Computed properties of SnPb3S8 (R-3)

SnPb3S8 was modelled from PbS2 (Pa-3) by replacing 25% of the Pb by Sn in an ordered pattern.

Structure relaxed by HSE06 in our DFT code. Relaxed separately: r2SCAN (our DFT code), the machine-learned potential PET-OMat-S and r2SCAN+rVV10 (our DFT code).

Computing times, on virtual CPUs of a shared AMD EPYC server
Method | k-points | One run
HSE06 (our DFT code) | 4×4×4 | 48 s on 4 CPUs
HSE06 (VASP) | 3×3×3 | not given
r2SCAN (our DFT code) | 4×4×4 | 30 s on 1 CPU
r2SCAN+rVV10 (our DFT code) | 4×4×4 | 34 s on 1 CPU
OFR2 (VASP) | 4×4×4 | not given
LC-ωPBE (our DFT code) | 2×2×2 | 59 s on 1 CPU
PET-OMat-S | n/a | under 1 s on 1 CPU
One run is the wall time to compute the 12-atom cell from scratch, at fixed geometry with those k-points, plus any analysis of its bands, orbitals and charges, which differs between methods. Semilocal runs correct the energies, forces and stresses of HSE06 (VASP) for a coarse k-mesh, and a single run's time leaves them out.

A machine-learned potential finds that this structure, once disturbed, distorts and gains at least 5 meV per atom. Spin-orbit coupling is left out of the properties listed below, though the crystal holds Pb. The formation energy's elemental references include the S8 molecule.

Trigonal, R-3 (No. 148, hexagonal axes), with a = 9.816 Å, c = 11.836 Å
S 6c (0, 0, 0.4125), 18f (0.2729, 0.2199, 0.1351)
Sn 3a (0, 0, 0)
Pb 9e (0, 1/2, 0)

Sn has 6 S at 2.93 Å; Pb has 6 S at 2.98 to 3.00 Å.

Property | HSE06 | r2SCAN | PET-OMat-S | r2SCAN+rVV10
Band gap (eV) | 0.94 | 0.45 | n/a | 0.31
Formation energy (eV/atom) | −0.280 | −0.360 | −0.274 | −0.411
Volume per atom (Å³) | 27.44 | 27.28 | 27.88 | 26.76
Bulk modulus (GPa) | n/a | n/a | 39 | n/a
Harmonic-mean electron mass (m_e) | n/a | n/a | n/a | 0.687
Harmonic-mean hole mass (m_e) | n/a | 0.20 | n/a | 0.18

In HSE06 the gap is indirect; the valence edge is mainly S p and Sn s. LC-ωPBE typically makes a semiconductor's gap 4.5 eV too wide. The hybrid LC-ωPBE in our DFT code disagrees on the band gap, giving 5.03 eV.

At 0 K, PBEsol in our DFT code finds it unstable, with imaginary vibration at the zone centre (down to 51i cm⁻¹).